Relaxed structures: ZrRuCoGe

The Co and Ru atoms of ZrRuCoGe were arranged in different patterns on the sites that they share. All patterns used one cell of 16 atoms with 8 of these sites, and the atoms and the lattice relaxed.

ZrRuCoGe (P42/mmc), spin-polarized, relaxed in r2SCAN (VASP):
{"group": "P4_2/mmc", "cell": {"a": 4.367, "c": 6.154}, "sites": [["Co", "2f", 0.5, 0.5, 0.25], ["Ge", "2d", 0, 0.5, 0.5], ["Ru", "2e", 0, 0, 0.25], ["Zr", "2c", 0, 0.5, 0]]}

ZrRuCoGe (P42/mmc), spin-polarized, relaxed in PBEsol (VASP):
{"group": "P4_2/mmc", "cell": {"a": 4.331, "c": 6.116}, "sites": [["Co", "2f", 0.5, 0.5, 0.25], ["Ge", "2d", 0, 0.5, 0.5], ["Ru", "2e", 0, 0, 0.25], ["Zr", "2c", 0, 0.5, 0]]}

ZrRuCoGe (P-43m), spin-polarized, relaxed in PBEsol (VASP):
{"group": "P-43m", "cell": {"a": 6.106}, "sites": [["Co", "1a", 0, 0, 0], ["Co", "3d", 0, 0, 0.5], ["Ge", "4e", 0.2466, 0.2466, 0.7534], ["Ru", "1b", 0.5, 0.5, 0.5], ["Ru", "3c", 0, 0.5, 0.5], ["Zr", "4e", 0.2425, 0.2425, 0.2425]]}

ZrRuCoGe (P4/nmm), relaxed in r2SCAN (VASP):
{"group": "P4/nmm", "origin": 2, "cell": {"a": 4.376, "c": 6.003}, "sites": [["Co", "2b", 0.25, 0.75, 0.5], ["Ge", "2c", 0.25, 0.25, 0.743], ["Ru", "2a", 0.25, 0.75, 0], ["Zr", "2c", 0.25, 0.25, 0.267]]}

ZrRuCoGe (P4/nmm), relaxed in PBEsol (VASP):
{"group": "P4/nmm", "origin": 2, "cell": {"a": 4.351, "c": 5.975}, "sites": [["Co", "2b", 0.25, 0.75, 0.5], ["Ge", "2c", 0.25, 0.25, 0.7432], ["Ru", "2a", 0.25, 0.75, 0], ["Zr", "2c", 0.25, 0.25, 0.2672]]}
